Relaxed structures: CoAuSn4

The outermost plane of Sn on both faces of a (10-10) film of CoAuSn4 was replaced by In, Sb or Bi. The film has 36 atoms in its cell. They relaxed, at the in-plane lattice that an earlier step gave it.

A (10-10) film of CoAuSn4, about 8 Å thick ({211} on the underlying cubic axes), relaxed in PBEsol:
36
Lattice="22.6954 0 0 0 4.4659 0 0 0 19.4457" pbc="T T F"
Sn 10.202 2.233 6.327
Sn 4.173 2.233 6.509
Au 7.338 2.233 6.541
Sn 21.478 2.233 6.846
Sn 16.427 2.233 6.91
Co 18.987 2.233 7.16
Sn 12.156 0 7.331
Sn 6.121 0 7.491
Sn 0.997 0 7.632
Co 3.577 0 7.89
Au 14.992 0 7.936
Sn 18.453 0 7.906
Co 11.219 2.233 8.778
Sn 8.635 2.233 8.934
Sn 13.764 2.233 9.097
Sn 2.881 2.233 9.17
Au 0.087 2.233 9.389
Sn 19.713 2.233 9.555
Sn 10.548 0 9.89
Au 7.478 0 10.056
Sn 4.684 0 10.276
Sn 16.496 0 10.349
Sn 21.626 0 10.512
Co 19.042 0 10.668
Sn 11.808 2.233 11.539
Au 15.269 2.233 11.51
Co 3.988 2.233 11.555
Sn 6.568 2.233 11.814
Sn 1.444 2.233 11.954
Sn 18.105 2.233 12.115
Co 11.274 0 12.285
Sn 13.834 0 12.536
Sn 8.782 0 12.6
Au 0.227 0 12.905
Sn 3.392 0 12.937
Sn 20.059 0 13.119

A (10-10) film of CoAuSn4, about 8 Å thick ({211} on the underlying cubic axes), relaxed in r2SCAN:
36
Lattice="22.6954 0 0 0 4.4659 0 0 0 19.4457" pbc="T T F"
Sn 10.343 2.233 6.258
Sn 3.926 2.233 6.521
Au 7.402 2.233 6.577
Sn 16.441 2.233 6.555
Sn 21.486 2.233 6.872
Co 18.966 2.233 7.106
Sn 12.217 0 7.321
Sn 6.014 0 7.354
Sn 0.89 0 7.676
Au 15.143 0 7.807
Co 3.456 0 7.902
Sn 18.204 0 7.908
Co 11.383 2.233 8.81
Sn 8.803 2.233 8.871
Sn 13.936 2.233 8.975
Sn 2.809 2.233 9.264
Au 0.014 2.233 9.514
Sn 19.604 2.233 9.506
Au 7.551 0 9.932
Sn 10.657 0 9.94
Sn 4.756 0 10.181
Sn 16.324 0 10.47
Co 18.877 0 10.636
Sn 21.457 0 10.575
Co 4.109 2.233 11.544
Sn 12.056 2.233 11.538
Au 15.118 2.233 11.639
Sn 6.675 2.233 11.77
Sn 1.551 2.233 12.092
Sn 18.044 2.233 12.125
Co 11.295 0 12.34
Sn 8.775 0 12.574
Au 0.163 0 12.869
Sn 3.64 0 12.925
Sn 13.819 0 12.891
Sn 19.918 0 13.188
